MgCu2HfTe4 (I-42m)

This crystal was derived from MgCu2SnTe4 (I-42m) by replacing Sn by Hf.

Method
VASP relaxed the cell in r2SCAN, with PBE PAW potentials (Mg, Cu, Te, Hf_pv), a 500 eV cutoff, Gaussian smearing of 0.02 eV. That geometry also served for PBEsol+SOC (GPAW). A copy was also relaxed with the hybrid HSE06 (VASP) and PBEsol (VASP).

Computing times, on virtual CPUs of a shared AMD EPYC server
Method | k-points | One run
r2SCAN (VASP) | 6×6×6 | not given
r2SCAN (GPAW) | 6×6×6 | 11 min on 4 CPUs
PBEsol (VASP) | 6×6×6 | not given
PBEsol+SOC (GPAW) | 6×6×6 | 6 min on 2 CPUs
rSCAN (GPAW) | 6×6×6 | 9.4 min on 4 CPUs
TM (VASP) | 6×6×6 | not given
r2SCANh (VASP) | 3×3×3 | not given
HSE06 (VASP) | 3×3×3 | not given
One run is the wall time to compute the 8-atom cell from scratch, at fixed geometry with those k-points, plus any analysis of its bands, orbitals and charges, which differs between methods. Semilocal runs correct the energies, forces and stresses of r2SCANh (VASP) and HSE06 (VASP) for a coarse k-mesh, and a single run's time leaves them out.

The HSE06 k-mesh is coarse, which can put its gap about 0.05 eV off.

Properties
Property | r2SCAN | HSE06 | PBEsol | PBEsol+SOC
Band gap (eV) | 1.15 | 1.86 | 0.87 | 0.78
Formation energy (eV/atom) | −0.532 | −0.588 | −0.350 | n/a
Volume per atom (Å³) | 29.83 | 30.16 | 29.09 | n/a
Bulk modulus (GPa) | 49 | n/a | 52 | n/a
Harmonic-mean electron mass (m_e) | 0.451 | n/a | 0.429 | n/a
Harmonic-mean hole mass (m_e) | n/a | n/a | 0.85 | n/a
Shear modulus (GPa) | 14 | n/a | 11 | n/a

In r2SCAN the gap is direct; the valence edge is mainly Cu d and Te p; the conduction edge is mainly Hf d.

Stability
At 0 K, PBEsol finds no imaginary vibration at the zone centre.

Structure
The crystal is tetragonal (I-42m). Its primitive cell in POSCAR format:
MgCu2HfTe4
1.0
-3.1142 3.1142 6.1519
3.1142 -3.1142 6.1519
3.1142 3.1142 -6.1519
Mg Cu Hf Te
1 2 1 4
Direct
0 0 0
0.25 0.75 0.5
0.75 0.25 0.5
0.5 0.5 0
0.882 0.3903 0
0.6097 0.6097 0.4917
0.3903 0.882 0
0.118 0.118 0.5083

Hf has 4 Te at 2.74 Å; Mg has 4 Te at 2.80 Å; Cu has 4 Te at 2.61 Å.